Relaxed structures: Ti6InBi

One point defect at a time was put into Ti6InBi: Ti vacancy (site 2 of 4); Ti vacancy (site 3 of 4); Ti-on-In antisite. The perfect cell has 32 atoms. Its lattice was held, and the atoms relaxed.

Ti6InBi (Amm2), relaxed in r2SCAN:
{"group": "Amm2", "cell": {"a": 4.791, "b": 6.031, "c": 10.106}, "sites": [["Bi", "2b", 0.5, 0, 0.1792], ["In", "2a", 0, 0, 0.5115], ["Ti", "2a", 0, 0, 0.9976], ["Ti", "2b", 0.5, 0, 0.6925], ["Ti", "4d", 0, 0.2477, 0.7585], ["Ti", "4e", 0.5, 0.2498, 0.9321]]}

Ti6InBi (Amm2), relaxed in PBEsol:
{"group": "Amm2", "cell": {"a": 4.741, "b": 5.961, "c": 10.05}, "sites": [["Bi", "2b", 0.5, 0, 0.1799], ["In", "2a", 0, 0, 0.5108], ["Ti", "2a", 0, 0, 0.9995], ["Ti", "2b", 0.5, 0, 0.6908], ["Ti", "4d", 0, 0.2446, 0.7593], ["Ti", "4e", 0.5, 0.2464, 0.9312]]}

A neutral Ti vacancy (site 2 of 4) in Ti6InBi (Amm2), 32-atom cell, relaxed in r2SCAN:
{"group": "Cmm2", "cell": {"a": 9.582, "b": 12.063, "c": 10.106}, "sites": [["Bi", "2a", 0, 0, 0.8227], ["Bi", "2b", 0, 0.5, 0.8186], ["Bi", "4e", 0, 0.2514, 0.3211], ["In", "4c", 0.25, 0.25, 0.9901], ["In", "4d", 0.2486, 0, 0.4871], ["Ti", "2a", 0, 0, 0.2997], ["Ti", "4c", 0.25, 0.25, 0.5029], ["Ti", "4d", 0.2488, 0, 0.0014], ["Ti", "4e", 0, 0.1257, 0.5702], ["Ti", "4e", 0, 0.1286, 0.0692], ["Ti", "4e", 0, 0.2501, 0.8071], ["Ti", "4e", 0, 0.375, 0.5658], ["Ti", "4e", 0, 0.3834, 0.0702], ["Ti", "8f", 0.2482, 0.3762, 0.2418], ["Ti", "8f", 0.2492, 0.1262, 0.7413]]}

A neutral Ti vacancy (site 2 of 4) in Ti6InBi (Amm2), 32-atom cell, relaxed in PBEsol:
{"group": "Cmm2", "cell": {"a": 9.482, "b": 11.921, "c": 10.05}, "sites": [["Bi", "2a", 0, 0, 0.8217], ["Bi", "2b", 0, 0.5, 0.8189], ["Bi", "4e", 0, 0.2517, 0.3205], ["In", "4c", 0.25, 0.25, 0.9905], ["In", "4d", 0.2482, 0, 0.4875], ["Ti", "2a", 0, 0, 0.302], ["Ti", "4c", 0.25, 0.25, 0.5017], ["Ti", "4d", 0.2493, 0, 0.9999], ["Ti", "4e", 0, 0.1264, 0.07], ["Ti", "4e", 0, 0.1281, 0.571], ["Ti", "4e", 0, 0.2502, 0.8081], ["Ti", "4e", 0, 0.3741, 0.5667], ["Ti", "4e", 0, 0.3844, 0.0719], ["Ti", "8f", 0.248, 0.3777, 0.2412], ["Ti", "8f", 0.2495, 0.1273, 0.7402]]}

A neutral Ti vacancy (site 3 of 4) in Ti6InBi (Amm2), 32-atom cell, relaxed in r2SCAN:
31
Lattice="-4.7908 6.0313 0 4.7908 6.0313 0 0 0 -10.1063" pbc="T T T"
In 0 2.988 -9.964
Ti 0 5.985 -10.033
In 0 9.062 -9.979
Bi -2.476 6.125 -8.277
Bi 2.476 6.125 -8.277
Ti -2.372 3.08 -8.203
Ti 2.372 3.08 -8.203
Ti 0 4.599 -7.47
Ti 0 10.556 -7.475
Ti 0 7.639 -7.447
Ti -2.391 4.464 -5.775
Ti 2.391 4.464 -5.775
Ti -2.395 7.49 -5.726
Ti 2.395 7.49 -5.726
Ti 0 3.031 -5.122
Ti 0 9.02 -5.058
In 0 12.03 -4.958
In 0 6.005 -4.929
Bi -2.401 9.019 -3.251
Bi 2.401 9.019 -3.251
Ti -2.395 6.012 -3.126
Ti 2.395 6.012 -3.126
Ti 0 1.426 -2.457
Ti 0 4.483 -2.43
Ti 0 7.425 -2.409
Ti 0 10.486 -2.43
Ti -2.39 4.589 -0.689
Ti 2.39 4.589 -0.689
Ti -2.379 7.588 -0.709
Ti 2.379 7.588 -0.709
Ti 0 12.058 -0.051

A neutral Ti vacancy (site 3 of 4) in Ti6InBi (Amm2), 32-atom cell, relaxed in PBEsol:
31
Lattice="-4.741 5.9606 0 4.741 5.9606 0 0 0 -10.05" pbc="T T T"
Ti 0 5.913 -9.968
In 0 2.943 -9.908
In 0 8.949 -9.929
Ti -2.351 3.048 -8.162
Ti 2.351 3.048 -8.162
Bi -2.465 6.057 -8.225
Bi 2.465 6.057 -8.225
Ti 0 4.523 -7.422
Ti 0 7.541 -7.401
Ti 0 10.392 -7.423
Ti -2.366 4.412 -5.749
Ti 2.366 4.412 -5.749
Ti -2.369 7.43 -5.706
Ti 2.369 7.43 -5.706
Ti 0 2.983 -5.093
Ti 0 8.913 -5.014
In 0 5.935 -4.902
In 0 11.894 -4.939
Bi -2.383 8.92 -3.229
Bi 2.383 8.92 -3.229
Ti -2.374 5.948 -3.112
Ti 2.374 5.948 -3.112
Ti 0 1.403 -2.436
Ti 0 4.454 -2.401
Ti 0 7.333 -2.395
Ti 0 10.368 -2.416
Ti -2.361 4.549 -0.688
Ti 2.361 4.549 -0.688
Ti -2.352 7.483 -0.71
Ti 2.352 7.483 -0.71
Ti 0 11.905 -0.063

A neutral Ti-on-In antisite in Ti6InBi (Amm2), 32-atom cell, relaxed in r2SCAN:
{"group": "Cmm2", "cell": {"a": 9.582, "b": 12.063, "c": 10.106}, "sites": [["Bi", "4c", 0.25, 0.25, 0.3206], ["Bi", "4d", 0.2467, 0.5, 0.822], ["In", "2b", 0, 0.5, 0.4858], ["In", "4e", 0, 0.2496, 0.9882], ["Ti", "2a", 0, 0, 0.0016], ["Ti", "2a", 0, 0, 0.4879], ["Ti", "2b", 0, 0.5, 0.0078], ["Ti", "4c", 0.25, 0.25, 0.8051], ["Ti", "4d", 0.2459, 0, 0.3095], ["Ti", "4e", 0, 0.1182, 0.2499], ["Ti", "4e", 0, 0.121, 0.7367], ["Ti", "4e", 0, 0.2416, 0.5048], ["Ti", "4e", 0, 0.371, 0.739], ["Ti", "4e", 0, 0.3731, 0.24], ["Ti", "8f", 0.245, 0.1213, 0.5664], ["Ti", "8f", 0.2485, 0.1248, 0.068]]}

A neutral Ti-on-In antisite in Ti6InBi (Amm2), 32-atom cell, relaxed in PBEsol:
{"group": "Cmm2", "cell": {"a": 9.482, "b": 11.921, "c": 10.05}, "sites": [["Bi", "4c", 0.25, 0.25, 0.3205], ["Bi", "4d", 0.2467, 0.5, 0.8219], ["In", "2b", 0, 0.5, 0.4864], ["In", "4e", 0, 0.2493, 0.9883], ["Ti", "2a", 0, 0, 0.0015], ["Ti", "2a", 0, 0, 0.4878], ["Ti", "2b", 0, 0.5, 0.0056], ["Ti", "4c", 0.25, 0.25, 0.8056], ["Ti", "4d", 0.2468, 0, 0.3109], ["Ti", "4e", 0, 0.1178, 0.2484], ["Ti", "4e", 0, 0.1221, 0.7359], ["Ti", "4e", 0, 0.2424, 0.5036], ["Ti", "4e", 0, 0.3695, 0.738], ["Ti", "4e", 0, 0.3744, 0.2395], ["Ti", "8f", 0.2452, 0.1223, 0.5672], ["Ti", "8f", 0.2489, 0.1235, 0.0692]]}
